Relaxed structures: SnPtS4

Hydrostatic pressure was applied to SnPtS4. The atoms and the lattice relaxed at each pressure.

SnPtS4 (P-3m1), at 0.5 GPa, relaxed in r2SCAN+D3(BJ) (VASP):
{"group": "P-3m1", "cell": {"a": 3.594, "c": 10.982}, "sites": [["Pt", "1a", 0, 0, 0], ["S", "2d", "1/3", "2/3", 0.1091], ["S", "2d", "1/3", "2/3", 0.635], ["Sn", "1b", 0, 0, 0.5]]}

SnPtS4 (P-3m1), at 0.5 GPa, relaxed in rev-vdW-DF2 (Quantum ESPRESSO):
{"group": "P-3m1", "cell": {"a": 3.628, "c": 10.74}, "sites": [["Pt", "1a", 0, 0, 0], ["S", "2d", "1/3", "2/3", 0.1114], ["S", "2d", "1/3", "2/3", 0.6401], ["Sn", "1b", 0, 0, 0.5]]}

SnPtS4 (P-3m1), at 1 GPa, relaxed in r2SCAN+D3(BJ) (VASP):
{"group": "P-3m1", "cell": {"a": 3.591, "c": 10.844}, "sites": [["Pt", "1a", 0, 0, 0], ["S", "2d", "1/3", "2/3", 0.1104], ["S", "2d", "1/3", "2/3", 0.6365], ["Sn", "1b", 0, 0, 0.5]]}

SnPtS4 (P-3m1), at 1 GPa, relaxed in rev-vdW-DF2 (Quantum ESPRESSO):
{"group": "P-3m1", "cell": {"a": 3.626, "c": 10.597}, "sites": [["Pt", "1a", 0, 0, 0], ["S", "2d", "1/3", "2/3", 0.1128], ["S", "2d", "1/3", "2/3", 0.6418], ["Sn", "1b", 0, 0, 0.5]]}

SnPtS4 (P-3m1), at 2 GPa, relaxed in r2SCAN+D3(BJ) (VASP):
{"group": "P-3m1", "cell": {"a": 3.586, "c": 10.621}, "sites": [["Pt", "1a", 0, 0, 0], ["S", "2d", "1/3", "2/3", 0.1125], ["S", "2d", "1/3", "2/3", 0.6392], ["Sn", "1b", 0, 0, 0.5]]}

SnPtS4 (P-3m1), at 2 GPa, relaxed in rev-vdW-DF2 (Quantum ESPRESSO):
{"group": "P-3m1", "cell": {"a": 3.622, "c": 10.363}, "sites": [["Pt", "1a", 0, 0, 0], ["S", "2d", "1/3", "2/3", 0.115], ["S", "2d", "1/3", "2/3", 0.6447], ["Sn", "1b", 0, 0, 0.5]]}

SnPtS4 (P-3m1), at 2 GPa, relaxed in r2SCAN+rVV10 (VASP):
{"group": "P-3m1", "cell": {"a": 3.588, "c": 10.659}, "sites": [["Pt", "1a", 0, 0, 0], ["S", "2d", "1/3", "2/3", 0.1124], ["S", "2d", "1/3", "2/3", 0.639], ["Sn", "1b", 0, 0, 0.5]]}
